Bi3SbS8 (Cm)

This crystal was derived from BiS2 (C2/m) by replacing 25% of the Bi by Sb in an ordered pattern.

Method
The geometry is from HSE06+D3 (VASP, 450 eV cutoff) under symmetry constraints. Values from r2SCAN+D3(BJ) (VASP) follow a separate relaxation.

Computing times, on virtual CPUs of a shared Intel Xeon server
Method | k-points | One run
HSE06+D3 (VASP) | 3×3×3 | 8.4 min on 16 CPUs
r2SCAN+D3(BJ) (VASP) | 7×7×7 | 5.2 min on 8 CPUs
One run is the wall time to compute the 12-atom cell from scratch, at fixed geometry with those k-points, plus any analysis of its bands, orbitals and charges, which differs between methods. Semilocal runs correct the energies, forces and stresses of HSE06+D3 (VASP) for a coarse k-mesh, and a single run's time leaves them out.

Spin-orbit coupling is left out of the properties listed below, though the crystal holds Bi and Sb. The formation energy's elemental references include the S8 molecule. HSE06+D3 (VASP): In tests on layered crystals, this functional mostly had a layer's own lattice within 1%, but put the layers 2 to 3% too far apart. The HSE06+D3 k-mesh is coarse, which can put its gap about 0.1 eV off.

Structure
{"space_group": "Cm (No. 8)", "abc_angstrom": [15.651, 3.989, 11.556], "angles": [90, 126.63, 90], "sites": [["S", "2a", 0.8458, 0, 0.1588], ["S", "2a", 0.1636, 0, 0.848], ["S", "2a", 0.7109, 0, 0.3512], ["S", "2a", 0.2892, 0, 0.646], ["S", "2a", 0.5728, 0, 0.5384], ["S", "2a", 0.4156, 0, 0.4574], ["S", "2a", 0.5384, 0, 0.9499], ["S", "2a", 0.4709, 0, 0.0573], ["Sb", "2a", 0.8815, 0, 0.593], ["Bi", "2a", 0.1051, 0, 0.3952], ["Bi", "2a", 0.8061, 0, 0.908], ["Bi", "2a", 0.2002, 0, 0.0968]]}

Properties
Property | Method and value
Band gap (eV) | HSE06+D3 gives 1.77, r2SCAN+D3(BJ) gives 1.36
Formation energy (eV/atom) | r2SCAN+D3(BJ) gives −0.399
Volume per atom (Å³) | HSE06+D3 gives 24.12, r2SCAN+D3(BJ) gives 23.93
Harmonic-mean electron mass (m_e) | r2SCAN+D3(BJ) gives 0.478

In HSE06+D3 the gap is indirect.

Stability
Its HSE06+D3 energy of mixing from BiS2 and SbS2 in the C2/m structure is +4 meV/atom.